Relaxed structures: SnGe

In SnGe, a fraction x of the Sn atoms was replaced by Si. Every composition used one cell of 8 atoms with 4 of these sites, and the atoms and the lattice relaxed.

Sn3SiGe4 (Amm2), relaxed in PBE:
{"group": "Amm2", "cell": {"a": 6.002, "b": 5.434, "c": 11.018}, "sites": [["Ge", "4c", 0.2119, 0, 0.9946], ["Ge", "4c", 0.2744, 0, 0.516], ["Si", "2a", 0, 0, 0.6985], ["Sn", "2a", 0, 0, 0.2897], ["Sn", "2b", 0.5, 0, 0.1971], ["Sn", "2b", 0.5, 0, 0.7936]]}

SnSiGe2 (Fmm2), relaxed in PBE:
{"group": "Fmm2", "cell": {"a": 5.343, "b": 5.825, "c": 10.705}, "sites": [["Ge", "8c", 0, 0.2254, 0.0098], ["Si", "4a", 0, 0, 0.6989], ["Sn", "4a", 0, 0, 0.2814]]}

SnSi3Ge4 (Amm2), unstable to distortion according to a learned potential, relaxed in PBE:
{"group": "Amm2", "cell": {"a": 5.734, "b": 5.27, "c": 10.092}, "sites": [["Ge", "4c", 0.2393, 0, 0.0096], ["Ge", "4c", 0.2743, 0, 0.4807], ["Si", "2a", 0, 0, 0.2789], ["Si", "2b", 0.5, 0, 0.2297], ["Si", "2b", 0.5, 0, 0.7862], ["Sn", "2a", 0, 0, 0.7245]]}

SiGe (Fmmm), relaxed in PBE:
{"group": "Fmmm", "cell": {"a": 5.152, "b": 5.508, "c": 9.705}, "sites": [["Ge", "8h", 0, 0.2466, 0], ["Si", "8i", 0, 0, 0.2566]]}
